Relaxed structures: InAl2As3

The amount of Se in InAl2As3 was varied, by putting it in place of one As atom (next to 3 Al and 1 In) in cells of 36 and 12 atoms. In each cell the atoms and the lattice relaxed.

InAl2As3 (Cmc21), relaxed in r2SCAN+D4:
{"group": "Cmc2_1", "cell": {"a": 12.255, "b": 7.079, "c": 6.72}, "sites": [["Al", "8b", 0.1693, 0.1642, 0.0005], ["As", "4a", 0, 0.3151, 0.8928], ["As", "8b", 0.1762, 0.1572, 0.3665], ["In", "4a", 0, 0.3278, 0.5012]]}

Se substituting for As (next to 3 Al and 1 In) in InAl2As3 (Cmc21), 5.56% Se, relaxed in r2SCAN:
36
Lattice="6.1624 3.5411 6.7219 -6.2036 3.588 6.7348 0.02 -7.1235 6.7254" pbc="T T T"
In -0.004 -2.319 3.357
Al -2.096 1.171 3.367
Al 2.083 1.159 3.36
As -2.184 1.137 5.831
As 2.184 1.106 5.822
As -0.007 -2.185 5.998
In -0.101 -4.717 6.742
Al 2.094 -1.168 6.735
Al -2.104 -1.148 6.735
Al -4.091 2.335 6.747
In 0.01 2.325 6.735
Al 4.07 2.38 6.734
As -2.172 -1.106 9.209
As 2.187 -1.122 9.196
As 3.976 2.429 9.195
As -4.012 2.463 9.195
As 0.015 -4.888 9.382
As -0.01 2.233 9.38
Al -4.081 -2.387 10.022
Al 4.08 -2.41 10.081
In 0.011 -2.335 10.087
Al -2.105 1.186 10.094
Al 2.077 1.161 10.102
In -0.042 4.779 10.09
As 3.949 -2.473 12.542
Se -3.97 -2.448 12.553
As -2.218 1.135 12.561
As 2.163 1.115 12.568
As -0.007 -2.247 12.731
As -0.044 4.906 12.734
Al 2.073 -1.17 13.457
Al -2.032 -1.126 13.468
In -0.013 2.34 13.471
As -2.198 -1.114 15.916
As 2.172 -1.144 15.929
As -0.018 2.244 16.136

Se substituting for As (next to 3 Al and 1 In) in InAl2As3 (Cmc21), 5.56% Se, relaxed in PBEsol:
36
Lattice="6.1569 3.5463 6.7237 -6.1734 3.5631 6.7299 0.0063 -7.1068 6.7254" pbc="T T T"
In 0.001 -2.317 3.358
Al -2.081 1.16 3.365
Al 2.088 1.16 3.362
As -2.161 1.13 5.828
As 2.177 1.112 5.823
As -0.002 -2.195 5.992
Al -2.099 -1.155 6.736
Al 2.089 -1.162 6.738
Al -4.077 2.327 6.74
In 0.014 2.317 6.743
Al 4.068 2.378 6.738
In -0.123 -4.707 6.753
As -2.156 -1.116 9.208
As 2.178 -1.117 9.196
As -3.994 2.443 9.189
As 3.982 2.425 9.197
As 0.01 -4.872 9.375
As 0 2.233 9.375
Al -4.073 -2.387 10.023
Al 4.073 -2.398 10.08
In 0.017 -2.331 10.09
Al -2.088 1.175 10.09
Al 2.081 1.163 10.104
In -0.018 4.768 10.089
As 3.947 -2.459 12.542
Se -3.987 -2.431 12.556
As -2.193 1.128 12.554
As 2.161 1.121 12.567
As -0.002 -2.256 12.724
As -0.021 4.883 12.723
Al 2.067 -1.161 13.459
Al -2.029 -1.132 13.462
In -0.007 2.334 13.468
As -2.179 -1.123 15.911
As 2.168 -1.14 15.93
As -0.008 2.244 16.119

Se substituting for As (next to 3 Al and 1 In) in InAl2As3 (Cmc21), 5.56% Se, relaxed in r2SCAN+D4:
36
Lattice="6.1415 3.5283 6.6995 -6.1824 3.5754 6.7121 0.0203 -7.0976 6.7027" pbc="T T T"
In -0.003 -2.31 3.345
Al 2.076 1.155 3.349
Al -2.088 1.168 3.356
As -2.176 1.133 5.811
As 2.177 1.102 5.802
As -0.007 -2.178 5.977
In -0.099 -4.701 6.715
Al 2.086 -1.164 6.713
Al -2.096 -1.144 6.714
Al -4.077 2.328 6.724
In 0.01 2.316 6.712
Al 4.056 2.372 6.712
As -2.164 -1.102 9.179
As 2.18 -1.117 9.165
As 3.962 2.421 9.164
As -3.998 2.455 9.163
As 0.016 -4.87 9.348
As -0.009 2.225 9.348
Al -4.066 -2.378 9.99
Al 4.066 -2.401 10.048
In 0.012 -2.327 10.053
Al -2.098 1.183 10.061
Al 2.07 1.157 10.07
In -0.042 4.763 10.056
As 3.935 -2.464 12.499
Se -3.957 -2.438 12.511
As -2.211 1.132 12.518
As 2.155 1.112 12.527
As -0.006 -2.24 12.687
As -0.044 4.889 12.692
Al 2.066 -1.166 13.413
Al -2.025 -1.123 13.422
In -0.014 2.332 13.427
As -2.19 -1.109 15.861
As 2.164 -1.14 15.876
As -0.018 2.237 16.083

Se substituting for As (next to 3 Al and 1 In) in InAl2As3 (Cmc21), 16.7% Se, relaxed in r2SCAN:
12
Lattice="0.0221 -0.0105 -6.6766 -6.2386 -3.5435 0.0145 -6.2932 3.6382 0.0257" pbc="T T T"
Al -2.038 -1.121 -6.652
Al -4.159 2.374 -6.641
As -10.281 -1.066 -4.18
As -2.173 -1.129 -4.204
As -6.222 -1.305 -3.959
Al -10.396 1.241 -3.358
Al -2.115 1.182 -3.326
In -6.256 1.274 -3.325
Se -10.197 1.136 -0.866
As -2.346 1.11 -0.888
As -6.303 1.497 -0.7
In -6.339 -1.143 -0.025

Se substituting for As (next to 3 Al and 1 In) in InAl2As3 (Cmc21), 16.7% Se, relaxed in PBEsol:
12
Lattice="0.0159 -0.0075 -6.6551 -6.2096 -3.5313 0.0104 -6.2718 3.6394 0.0182" pbc="T T T"
Al -2.035 -1.119 -6.63
Al -4.149 2.383 -6.622
As -10.237 -1.054 -4.168
As -2.158 -1.125 -4.185
As -6.191 -1.291 -3.973
Al -10.36 1.25 -3.353
Al -2.103 1.183 -3.327
In -6.233 1.275 -3.332
As -2.317 1.119 -0.886
Se -10.207 1.172 -0.854
As -6.279 1.474 -0.711
In -6.318 -1.13 -0.025

Se substituting for As (next to 3 Al and 1 In) in InAl2As3 (Cmc21), 16.7% Se, relaxed in r2SCAN+D4:
12
Lattice="0.0223 -0.0102 -6.6517 -6.2154 -3.5294 0.0149 -6.2715 3.6266 0.0257" pbc="T T T"
Al -2.031 -1.117 -6.626
Al -4.143 2.367 -6.614
As -10.242 -1.059 -4.162
As -2.165 -1.124 -4.187
As -6.199 -1.3 -3.948
Al -10.36 1.24 -3.344
Al -2.107 1.179 -3.314
In -6.234 1.271 -3.315
Se -10.166 1.137 -0.86
As -2.336 1.107 -0.884
As -6.281 1.491 -0.698
In -6.314 -1.138 -0.027
